Trigonal Ga2Al3PBi4 from first principles

This crystal was built from Ga2Al3PSb4 (R3m; itself made from AlSb by substitution) by replacing Sb by Bi.

r2SCAN: meta-GGA DFT (our DFT code), gave the structure
PBEsol: plane-wave DFT (VASP), relaxed for itself
SevenNet-0: machine-learned potential, relaxed for itself
HISS: hybrid DFT (our DFT code), relaxed for itself

Computing times, on virtual CPUs of a shared AMD EPYC server
Method | k-points | One run
r2SCAN (our DFT code) | 8×8×8 | 2.9 min on 1 CPU
r2SCAN (VASP) | 8×8×8 | not given
PBEsol (VASP) | 8×8×8 | not given
rSCAN (VASP) | 8×8×8 | not given
OFR2 (VASP) | 8×8×8 | not given
HISS (our DFT code) | 8×8×8 | 72 s on 16 CPUs
HSE06 (our DFT code) | 8×8×8 | 85 s on 16 CPUs
SevenNet-0 | n/a | under 1 s on 1 CPU
One run is the wall time to compute the 10-atom cell from scratch, at fixed geometry with those k-points, plus any analysis of its bands, orbitals and charges, which differs between methods.

The formation energy's elemental references include orthorhombic P. HISS tends to make a metal's bands too wide and its moments too large, so a GGA is often nearer to measurement. HISS is a doubly range-separated hybrid on PBE, with exact exchange only at middle range. The density of states is a broadened average over interpolated bands, and can be 20% or more from the value at the Fermi level itself.

Property | r2SCAN | PBEsol | SevenNet-0 | HISS
Formation energy (eV/atom) | −0.074 | 0.027 | −0.025 | n/a
Volume per atom (Å³) | 29.56 | 29.27 | 30.36 | 28.93
Bulk modulus (GPa) | n/a | n/a | 41 | n/a
Density of states at E_F (states/eV per atom) | 0.03 | 0.07 | n/a | 0.02

It has no band gap in r2SCAN. It has none in HISS or HSE06 either.

At 0 K, SevenNet-0 finds no imaginary vibration in a supercell of 40 atoms.

The crystal is trigonal (R3m). Its primitive cell in extended XYZ format, in Å:
10
Lattice="2.1846 3.7838 0 -2.1846 3.7838 0 0 -2.5225 17.8811" pbc="T T T"
Al 0 0 10.589
Al 0 5.045 6.86
Al 0 2.523 3.873
P 0 2.523 6.253
Ga 0 0 0.15
Ga 0 2.523 14.322
Bi 0 2.523 17.056
Bi 0 0 13.344
Bi 0 5.045 9.61
Bi 0 0 2.878